Relaxed structures: Cu2HgSnTe4

In Cu2HgSnTe4, one Hg atom in 4 was replaced by Na, Zn or Bi. All runs used one cell of 32 atoms, in which the atoms and the lattice relaxed.

Na substituting for Hg in Cu2HgSnTe4 (I-42m), 1 in 4, relaxed in r2SCAN:
{"group": "I-4m2", "cell": {"a": 8.85, "c": 24.852}, "sites": [["Cu", "16j", 0.2476, 0.2477, 0.6253], ["Hg", "2b", 0, 0, 0.5], ["Hg", "2c", 0, 0.5, 0.25], ["Hg", "2d", 0, 0.5, 0.75], ["Na", "2a", 0, 0, 0], ["Sn", "4e", 0, 0, 0.2481], ["Sn", "4f", 0, 0.5, 0.0038], ["Te", "8i", 0, 0.2444, 0.3198], ["Te", "8i", 0, 0.2496, 0.8219], ["Te", "8i", 0, 0.2547, 0.5699], ["Te", "8i", 0, 0.257, 0.0741]]}

Na substituting for Hg in Cu2HgSnTe4 (I-42m), 1 in 4, relaxed in PBEsol:
{"group": "I-4m2", "cell": {"a": 8.767, "c": 24.685}, "sites": [["Cu", "16j", 0.247, 0.2476, 0.6255], ["Hg", "2b", 0, 0, 0.5], ["Hg", "2c", 0, 0.5, 0.25], ["Hg", "2d", 0, 0.5, 0.75], ["Na", "2a", 0, 0, 0], ["Sn", "4e", 0, 0, 0.2479], ["Sn", "4f", 0, 0.5, 0.0038], ["Te", "8i", 0, 0.2459, 0.3203], ["Te", "8i", 0, 0.2517, 0.8226], ["Te", "8i", 0, 0.253, 0.5706], ["Te", "8i", 0, 0.256, 0.0754]]}

Na substituting for Hg in Cu2HgSnTe4 (I-42m), 1 in 4, relaxed in r2SCAN+SOC:
{"group": "I-4m2", "cell": {"a": 8.849, "c": 24.832}, "sites": [["Cu", "16j", 0.2473, 0.2476, 0.6253], ["Hg", "2b", 0, 0, 0.5], ["Hg", "2c", 0, 0.5, 0.25], ["Hg", "2d", 0, 0.5, 0.75], ["Na", "2a", 0, 0, 0], ["Sn", "4e", 0, 0, 0.248], ["Sn", "4f", 0, 0.5, 0.0039], ["Te", "8i", 0, 0.2452, 0.3197], ["Te", "8i", 0, 0.2507, 0.8218], ["Te", "8i", 0, 0.2538, 0.5698], ["Te", "8i", 0, 0.2566, 0.0744]]}

Zn substituting for Hg in Cu2HgSnTe4 (I-42m), 1 in 4, relaxed in r2SCAN:
{"group": "I-4m2", "cell": {"a": 8.809, "c": 24.652}, "sites": [["Cu", "16j", 0.2463, 0.2479, 0.1239], ["Hg", "2b", 0, 0, 0.5], ["Hg", "2c", 0, 0.5, 0.25], ["Hg", "2d", 0, 0.5, 0.75], ["Sn", "4e", 0, 0, 0.252], ["Sn", "4f", 0, 0.5, 0.5007], ["Te", "8i", 0, 0.2414, 0.0669], ["Te", "8i", 0, 0.2454, 0.8205], ["Te", "8i", 0, 0.2503, 0.3228], ["Te", "8i", 0, 0.2527, 0.5717], ["Zn", "2a", 0, 0, 0]]}

Zn substituting for Hg in Cu2HgSnTe4 (I-42m), 1 in 4, relaxed in PBEsol:
{"group": "I-4m2", "cell": {"a": 8.735, "c": 24.438}, "sites": [["Cu", "16j", 0.2463, 0.2479, 0.1238], ["Hg", "2b", 0, 0, 0.5], ["Hg", "2c", 0, 0.5, 0.25], ["Hg", "2d", 0, 0.5, 0.75], ["Sn", "4e", 0, 0, 0.252], ["Sn", "4f", 0, 0.5, 0.5005], ["Te", "8i", 0, 0.239, 0.0677], ["Te", "8i", 0, 0.2475, 0.8213], ["Te", "8i", 0, 0.2507, 0.5724], ["Te", "8i", 0, 0.2524, 0.3235], ["Zn", "2a", 0, 0, 0]]}

Zn substituting for Hg in Cu2HgSnTe4 (I-42m), 1 in 4, relaxed in r2SCAN+SOC:
{"group": "I-4m2", "cell": {"a": 8.802, "c": 24.668}, "sites": [["Cu", "16j", 0.2465, 0.248, 0.1239], ["Hg", "2b", 0, 0, 0.5], ["Hg", "2c", 0, 0.5, 0.25], ["Hg", "2d", 0, 0.5, 0.75], ["Sn", "4e", 0, 0, 0.2519], ["Sn", "4f", 0, 0.5, 0.5006], ["Te", "8i", 0, 0.2406, 0.067], ["Te", "8i", 0, 0.2465, 0.8204], ["Te", "8i", 0, 0.2512, 0.3226], ["Te", "8i", 0, 0.2515, 0.5716], ["Zn", "2a", 0, 0, 0]]}

Zn substituting for Hg in Cu2HgSnTe4 (I-42m), 1 in 4, relaxed in B3LYP:
{"group": "I-4m2", "cell": {"a": 9.002, "c": 25.175}, "sites": [["Cu", "16j", 0.2464, 0.2484, 0.1241], ["Hg", "2b", 0, 0, 0.5], ["Hg", "2c", 0, 0.5, 0.25], ["Hg", "2d", 0, 0.5, 0.75], ["Sn", "4e", 0, 0, 0.2515], ["Sn", "4f", 0, 0.5, 0.5009], ["Te", "8i", 0, 0.2434, 0.819], ["Te", "8i", 0, 0.2462, 0.0655], ["Te", "8i", 0, 0.2471, 0.3208], ["Te", "8i", 0, 0.2557, 0.57], ["Zn", "2a", 0, 0, 0]]}

Bi substituting for Hg in Cu2HgSnTe4 (I-42m), 1 in 4, relaxed in r2SCAN:
{"group": "I-4m2", "cell": {"a": 8.917, "c": 24.934}, "sites": [["Bi", "2a", 0, 0, 0], ["Cu", "16j", 0.2445, 0.2487, 0.6272], ["Hg", "2b", 0, 0, 0.5], ["Hg", "2c", 0, 0.5, 0.25], ["Hg", "2d", 0, 0.5, 0.75], ["Sn", "4e", 0, 0, 0.2487], ["Sn", "4f", 0, 0.5, 0.5011], ["Te", "8i", 0, 0.2467, 0.3199], ["Te", "8i", 0, 0.2496, 0.5717], ["Te", "8i", 0, 0.2499, 0.8212], ["Te", "8i", 0, 0.2647, 0.077]]}

Bi substituting for Hg in Cu2HgSnTe4 (I-42m), 1 in 4, relaxed in PBEsol:
{"group": "I-4m2", "cell": {"a": 8.826, "c": 24.741}, "sites": [["Bi", "2a", 0, 0, 0], ["Cu", "16j", 0.2444, 0.2489, 0.6271], ["Hg", "2b", 0, 0, 0.5], ["Hg", "2c", 0, 0.5, 0.25], ["Hg", "2d", 0, 0.5, 0.75], ["Sn", "4e", 0, 0, 0.2487], ["Sn", "4f", 0, 0.5, 0.5011], ["Te", "8i", 0, 0.248, 0.5722], ["Te", "8i", 0, 0.2486, 0.3206], ["Te", "8i", 0, 0.2517, 0.8219], ["Te", "8i", 0, 0.2643, 0.078]]}

Bi substituting for Hg in Cu2HgSnTe4 (I-42m), 1 in 4, relaxed in r2SCAN+SOC:
{"group": "I-4m2", "cell": {"a": 8.913, "c": 24.923}, "sites": [["Bi", "2a", 0, 0, 0], ["Cu", "16j", 0.244, 0.2482, 0.6271], ["Hg", "2b", 0, 0, 0.5], ["Hg", "2c", 0, 0.5, 0.25], ["Hg", "2d", 0, 0.5, 0.75], ["Sn", "4e", 0, 0, 0.2483], ["Sn", "4f", 0, 0.5, 0.5001], ["Te", "8i", 0, 0.2466, 0.3195], ["Te", "8i", 0, 0.2498, 0.5711], ["Te", "8i", 0, 0.2509, 0.8214], ["Te", "8i", 0, 0.2666, 0.0778]]}
